Relaxed structures: Zr3Ti2Zn

In Zr3Ti2Zn, every Ti atom was replaced by Sc or V. Each began in the structure of Zr3Ti2Zn, and the atoms and the lattice relaxed within its symmetry.

Zr3Ti2Zn (P4/mmm), relaxed in PBEsol (our DFT code):
{"group": "P4/mmm", "cell": {"a": 3.051, "c": 12.263}, "sites": [["Ti", "2h", 0.5, 0.5, 0.1702], ["Zn", "1d", 0.5, 0.5, 0.5], ["Zr", "1a", 0, 0, 0], ["Zr", "2g", 0, 0, 0.3394]]}

Zr3Ti2Zn (P4/mmm), relaxed in BEEF-vdW (VASP):
{"group": "P4/mmm", "cell": {"a": 3.113, "c": 12.349}, "sites": [["Ti", "2h", 0.5, 0.5, 0.1703], ["Zn", "1d", 0.5, 0.5, 0.5], ["Zr", "1a", 0, 0, 0], ["Zr", "2g", 0, 0, 0.3379]]}

Zr3Ti2Zn (P4/mmm), relaxed in LDA (GPAW):
{"group": "P4/mmm", "cell": {"a": 2.989, "c": 12.272}, "sites": [["Ti", "2h", 0.5, 0.5, 0.1691], ["Zn", "1d", 0.5, 0.5, 0.5], ["Zr", "1a", 0, 0, 0], ["Zr", "2g", 0, 0, 0.3392]]}

Zr3Ti2Zn (P4/mmm), relaxed in r2SCAN+D3(BJ)-ATM (our DFT code):
{"group": "P4/mmm", "cell": {"a": 3.105, "c": 12.17}, "sites": [["Ti", "2h", 0.5, 0.5, 0.173], ["Zn", "1d", 0.5, 0.5, 0.5], ["Zr", "1a", 0, 0, 0], ["Zr", "2g", 0, 0, 0.3419]]}

Zr3Ti2Zn (P4/mmm), relaxed in HISS (our DFT code):
{"group": "P4/mmm", "cell": {"a": 3.154, "c": 12.067}, "sites": [["Ti", "2h", 0.5, 0.5, 0.1763], ["Zn", "1d", 0.5, 0.5, 0.5], ["Zr", "1a", 0, 0, 0], ["Zr", "2g", 0, 0, 0.3427]]}

Zr3Ti2Zn (P4/mmm), relaxed in HSE06 (our DFT code):
{"group": "P4/mmm", "cell": {"a": 3.093, "c": 12.48}, "sites": [["Ti", "2h", 0.5, 0.5, 0.1734], ["Zn", "1d", 0.5, 0.5, 0.5], ["Zr", "1a", 0, 0, 0], ["Zr", "2g", 0, 0, 0.3391]]}

Zr3Ti2Zn (P4/mmm), relaxed in vdW-DF-cx (SIESTA):
{"group": "P4/mmm", "cell": {"a": 3.058, "c": 12.229}, "sites": [["Ti", "2h", 0.5, 0.5, 0.1707], ["Zn", "1d", 0.5, 0.5, 0.5], ["Zr", "1a", 0, 0, 0], ["Zr", "2g", 0, 0, 0.3398]]}

Zr3Sc2Zn (P4/mmm), relaxed in PBEsol (our DFT code):
{"group": "P4/mmm", "cell": {"a": 3.139, "c": 12.79}, "sites": [["Sc", "2h", 0.5, 0.5, 0.1795], ["Zn", "1d", 0.5, 0.5, 0.5], ["Zr", "1a", 0, 0, 0], ["Zr", "2g", 0, 0, 0.3551]]}

Zr3Sc2Zn (P4/mmm), relaxed in BEEF-vdW (VASP):
{"group": "P4/mmm", "cell": {"a": 3.189, "c": 12.962}, "sites": [["Sc", "2h", 0.5, 0.5, 0.1794], ["Zn", "1d", 0.5, 0.5, 0.5], ["Zr", "1a", 0, 0, 0], ["Zr", "2g", 0, 0, 0.3534]]}

Zr3Sc2Zn (P4/mmm), relaxed in LDA (GPAW):
{"group": "P4/mmm", "cell": {"a": 3.095, "c": 12.623}, "sites": [["Sc", "2h", 0.5, 0.5, 0.1791], ["Zn", "1d", 0.5, 0.5, 0.5], ["Zr", "1a", 0, 0, 0], ["Zr", "2g", 0, 0, 0.3548]]}

Zr3Sc2Zn (P4/mmm), relaxed in r2SCAN+D3(BJ)-ATM (our DFT code):
{"group": "P4/mmm", "cell": {"a": 3.177, "c": 12.882}, "sites": [["Sc", "2h", 0.5, 0.5, 0.1807], ["Zn", "1d", 0.5, 0.5, 0.5], ["Zr", "1a", 0, 0, 0], ["Zr", "2g", 0, 0, 0.3567]]}

Zr3Sc2Zn (P4/mmm), relaxed in HSE06 (our DFT code):
{"group": "P4/mmm", "cell": {"a": 3.21, "c": 12.919}, "sites": [["Sc", "2h", 0.5, 0.5, 0.1817], ["Zn", "1d", 0.5, 0.5, 0.5], ["Zr", "1a", 0, 0, 0], ["Zr", "2g", 0, 0, 0.3549]]}

Zr3Sc2Zn (P4/mmm), relaxed in vdW-DF-cx (SIESTA):
{"group": "P4/mmm", "cell": {"a": 3.138, "c": 12.808}, "sites": [["Sc", "2h", 0.5, 0.5, 0.18], ["Zn", "1d", 0.5, 0.5, 0.5], ["Zr", "1a", 0, 0, 0], ["Zr", "2g", 0, 0, 0.3547]]}

Zr3V2Zn (P4/mmm), not the ground state, relaxed in PBEsol (our DFT code) (doubtful):
{"group": "P4/mmm", "cell": {"a": 3.266, "c": 9.927}, "sites": [["V", "2h", 0.5, 0.5, 0.1607], ["Zn", "1d", 0.5, 0.5, 0.5], ["Zr", "1a", 0, 0, 0], ["Zr", "2g", 0, 0, 0.3275]]}

Zr3V2Zn (P4/mmm), not the ground state, relaxed in BEEF-vdW (VASP) (doubtful):
{"group": "P4/mmm", "cell": {"a": 3.318, "c": 10.097}, "sites": [["V", "2h", 0.5, 0.5, 0.1611], ["Zn", "1d", 0.5, 0.5, 0.5], ["Zr", "1a", 0, 0, 0], ["Zr", "2g", 0, 0, 0.3261]]}

Zr3V2Zn (P4/mmm), not the ground state, relaxed in LDA (GPAW) (doubtful):
{"group": "P4/mmm", "cell": {"a": 3.232, "c": 9.788}, "sites": [["V", "2h", 0.5, 0.5, 0.161], ["Zn", "1d", 0.5, 0.5, 0.5], ["Zr", "1a", 0, 0, 0], ["Zr", "2g", 0, 0, 0.3281]]}

Zr3V2Zn (P4/mmm), not the ground state, relaxed in r2SCAN+D3(BJ)-ATM (our DFT code) (doubtful):
{"group": "P4/mmm", "cell": {"a": 3.292, "c": 9.987}, "sites": [["V", "2h", 0.5, 0.5, 0.1599], ["Zn", "1d", 0.5, 0.5, 0.5], ["Zr", "1a", 0, 0, 0], ["Zr", "2g", 0, 0, 0.3279]]}

Zr3V2Zn (P4/mmm), not the ground state, relaxed in HISS (our DFT code) (doubtful):
{"group": "P4/mmm", "cell": {"a": 3.257, "c": 10.591}, "sites": [["V", "2h", 0.5, 0.5, 0.1746], ["Zn", "1d", 0.5, 0.5, 0.5], ["Zr", "1a", 0, 0, 0], ["Zr", "2g", 0, 0, 0.3317]]}

Zr3V2Zn (P4/mmm), not the ground state, relaxed in HSE06 (our DFT code) (doubtful):
{"group": "P4/mmm", "cell": {"a": 3.445, "c": 9.413}, "sites": [["V", "2h", 0.5, 0.5, 0.1418], ["Zn", "1d", 0.5, 0.5, 0.5], ["Zr", "1a", 0, 0, 0], ["Zr", "2g", 0, 0, 0.3211]]}

Zr3V2Zn (P4/mmm), not the ground state, relaxed in vdW-DF-cx (SIESTA) (doubtful):
{"group": "P4/mmm", "cell": {"a": 3.274, "c": 9.91}, "sites": [["V", "2h", 0.5, 0.5, 0.1619], ["Zn", "1d", 0.5, 0.5, 0.5], ["Zr", "1a", 0, 0, 0], ["Zr", "2g", 0, 0, 0.3286]]}

Zr3V2Zn (P4/mmm), held on the lattice of Zr3Ti2Zn, relaxed in r2SCAN (our DFT code):
{"group": "P4/mmm", "cell": {"a": 3.117, "c": 12.232}, "sites": [["V", "2h", 0.5, 0.5, 0.1613], ["Zn", "1d", 0.5, 0.5, 0.5], ["Zr", "1a", 0, 0, 0], ["Zr", "2g", 0, 0, 0.3232]]}

Zr3V2Zn (P4/mmm), held on the lattice of Zr3Ti2Zn, relaxed in PBEsol (our DFT code):
{"group": "P4/mmm", "cell": {"a": 3.051, "c": 12.263}, "sites": [["V", "2h", 0.5, 0.5, 0.159], ["Zn", "1d", 0.5, 0.5, 0.5], ["Zr", "1a", 0, 0, 0], ["Zr", "2g", 0, 0, 0.3204]]}

Zr3V2Zn (P4/mmm), held on the lattice of Zr3Ti2Zn, relaxed in BEEF-vdW (VASP):
{"group": "P4/mmm", "cell": {"a": 3.113, "c": 12.348}, "sites": [["V", "2h", 0.5, 0.5, 0.1579], ["Zn", "1d", 0.5, 0.5, 0.5], ["Zr", "1a", 0, 0, 0], ["Zr", "2g", 0, 0, 0.3177]]}

Zr3V2Zn (P4/mmm), held on the lattice of Zr3Ti2Zn, relaxed in LDA (GPAW):
{"group": "P4/mmm", "cell": {"a": 2.988, "c": 12.277}, "sites": [["V", "2h", 0.5, 0.5, 0.1601], ["Zn", "1d", 0.5, 0.5, 0.5], ["Zr", "1a", 0, 0, 0], ["Zr", "2g", 0, 0, 0.3215]]}

Zr3V2Zn (P4/mmm), held on the lattice of Zr3Ti2Zn, relaxed in r2SCAN+D3(BJ)-ATM (our DFT code):
{"group": "P4/mmm", "cell": {"a": 3.106, "c": 12.163}, "sites": [["V", "2h", 0.5, 0.5, 0.1613], ["Zn", "1d", 0.5, 0.5, 0.5], ["Zr", "1a", 0, 0, 0], ["Zr", "2g", 0, 0, 0.3236]]}

Zr3V2Zn (P4/mmm), held on the lattice of Zr3Ti2Zn, relaxed in HSE06 (our DFT code):
{"group": "P4/mmm", "cell": {"a": 3.092, "c": 12.488}, "sites": [["V", "2h", 0.5, 0.5, 0.1606], ["Zn", "1d", 0.5, 0.5, 0.5], ["Zr", "1a", 0, 0, 0], ["Zr", "2g", 0, 0, 0.3199]]}

Zr3V2Zn (P4/mmm), held on the lattice of Zr3Ti2Zn, relaxed in vdW-DF-cx (SIESTA):
{"group": "P4/mmm", "cell": {"a": 3.058, "c": 12.232}, "sites": [["V", "2h", 0.5, 0.5, 0.1598], ["Zn", "1d", 0.5, 0.5, 0.5], ["Zr", "1a", 0, 0, 0], ["Zr", "2g", 0, 0, 0.3221]]}
